Relaxed structures: WGe2

The amount of Pb in WGe2 was varied, by putting it in place of one W atom in cells of 27 and 15 atoms. In each cell the atoms and the lattice relaxed.

WGe2 (I4/mmm), relaxed in LDA (VASP):
{"group": "I4/mmm", "cell": {"a": 3.294, "c": 8.17}, "sites": [["Ge", "4e", 0, 0, 0.3374], ["W", "2a", 0, 0, 0]]}

WGe2 (I4/mmm), relaxed in rev-vdW-DF2 (CP2K):
{"group": "I4/mmm", "cell": {"a": 3.355, "c": 8.335}, "sites": [["Ge", "4e", 0, 0, 0.3387], ["W", "2a", 0, 0, 0]]}

Pb substituting for W in WGe2 (I4/mmm), 11.1% Pb, relaxed in r2SCAN (our DFT code):
{"group": "I4/mmm", "cell": {"a": 10.155, "c": 8.321}, "sites": [["Ge", "4e", 0, 0, 0.3488], ["Ge", "16m", 0.1765, 0.1765, 0.1641], ["Ge", "16n", 0, 0.333, 0.3375], ["Pb", "2a", 0, 0, 0], ["W", "8h", 0.1651, 0.1651, 0.5], ["W", "8i", 0, 0.3377, 0]]}

Pb substituting for W in WGe2 (I4/mmm), 11.1% Pb, relaxed in PBEsol (GPAW):
{"group": "I4/mmm", "cell": {"a": 10.095, "c": 8.321}, "sites": [["Ge", "4e", 0, 0, 0.3475], ["Ge", "16m", 0.1756, 0.1756, 0.1647], ["Ge", "16n", 0, 0.3329, 0.337], ["Pb", "2a", 0, 0, 0], ["W", "8h", 0.1653, 0.1653, 0.5], ["W", "8i", 0, 0.3376, 0]]}

Pb substituting for W in WGe2 (I4/mmm), 11.1% Pb, relaxed in r2SCAN+SOC (our DFT code):
{"group": "I4/mmm", "cell": {"a": 10.157, "c": 8.32}, "sites": [["Ge", "4e", 0, 0, 0.3488], ["Ge", "16m", 0.1764, 0.1764, 0.1641], ["Ge", "16n", 0, 0.333, 0.3373], ["Pb", "2a", 0, 0, 0], ["W", "8h", 0.1651, 0.1651, 0.5], ["W", "8i", 0, 0.3379, 0]]}

Pb substituting for W in WGe2 (I4/mmm), 11.1% Pb, relaxed in HSE06 (our DFT code):
{"group": "I4/mmm", "cell": {"a": 10.117, "c": 8.311}, "sites": [["Ge", "4e", 0, 0, 0.3483], ["Ge", "16m", 0.1761, 0.1761, 0.1644], ["Ge", "16n", 0, 0.333, 0.3374], ["Pb", "2a", 0, 0, 0], ["W", "8h", 0.1654, 0.1654, 0.5], ["W", "8i", 0, 0.337, 0]]}

Pb substituting for W in WGe2 (I4/mmm), 11.1% Pb, relaxed in rev-vdW-DF2 (CP2K):
{"group": "I4/mmm", "cell": {"a": 10.277, "c": 8.479}, "sites": [["Ge", "4e", 0, 0, 0.3501], ["Ge", "16m", 0.1768, 0.1768, 0.163], ["Ge", "16n", 0, 0.3328, 0.3389], ["Pb", "2a", 0, 0, 0], ["W", "8h", 0.1651, 0.1651, 0.5], ["W", "8i", 0, 0.3383, 0]]}

Pb substituting for W in WGe2 (I4/mmm), 20% Pb, relaxed in r2SCAN (our DFT code):
{"group": "I4/m", "cell": {"a": 7.743, "c": 8.346}, "sites": [["Ge", "4e", 0, 0, 0.3481], ["Ge", "16i", 0.1125, 0.3233, 0.1674], ["Pb", "2a", 0, 0, 0], ["W", "8h", 0.1002, 0.292, 0.5]]}

Pb substituting for W in WGe2 (I4/mmm), 20% Pb, relaxed in PBEsol (GPAW):
{"group": "I4/m", "cell": {"a": 7.671, "c": 8.36}, "sites": [["Ge", "4e", 0, 0, 0.3467], ["Ge", "16i", 0.1108, 0.321, 0.1673], ["Pb", "2a", 0, 0, 0], ["W", "8h", 0.1008, 0.2935, 0.5]]}

Pb substituting for W in WGe2 (I4/mmm), 20% Pb, relaxed in LDA (VASP):
{"group": "I4/m", "cell": {"a": 7.651, "c": 8.33}, "sites": [["Ge", "4e", 0, 0, 0.3471], ["Ge", "16i", 0.1116, 0.3217, 0.1672], ["Pb", "2a", 0, 0, 0], ["W", "8h", 0.1006, 0.293, 0.5]]}

Pb substituting for W in WGe2 (I4/mmm), 20% Pb, relaxed in r2SCAN+SOC (our DFT code):
{"group": "I4/m", "cell": {"a": 7.747, "c": 8.339}, "sites": [["Ge", "4e", 0, 0, 0.3478], ["Ge", "16i", 0.1125, 0.3232, 0.1675], ["Pb", "2a", 0, 0, 0], ["W", "8h", 0.0999, 0.2914, 0.5]]}

Pb substituting for W in WGe2 (I4/mmm), 20% Pb, relaxed in HISS (our DFT code):
{"group": "I4/m", "cell": {"a": 7.666, "c": 8.299}, "sites": [["Ge", "4e", 0, 0, 0.3477], ["Ge", "16i", 0.1122, 0.3229, 0.1676], ["Pb", "2a", 0, 0, 0], ["W", "8h", 0.1012, 0.2936, 0.5]]}

Pb substituting for W in WGe2 (I4/mmm), 20% Pb, relaxed in HSE06 (our DFT code):
{"group": "I4/m", "cell": {"a": 7.702, "c": 8.349}, "sites": [["Ge", "4e", 0, 0, 0.3476], ["Ge", "16i", 0.112, 0.3225, 0.1674], ["Pb", "2a", 0, 0, 0], ["W", "8h", 0.1008, 0.2936, 0.5]]}

Pb substituting for W in WGe2 (I4/mmm), 20% Pb, relaxed in rev-vdW-DF2 (CP2K):
{"group": "I4/m", "cell": {"a": 7.847, "c": 8.497}, "sites": [["Ge", "4e", 0, 0, 0.3489], ["Ge", "16i", 0.1136, 0.3237, 0.1666], ["Pb", "2a", 0, 0, 0], ["W", "8h", 0.0997, 0.2916, 0.5]]}
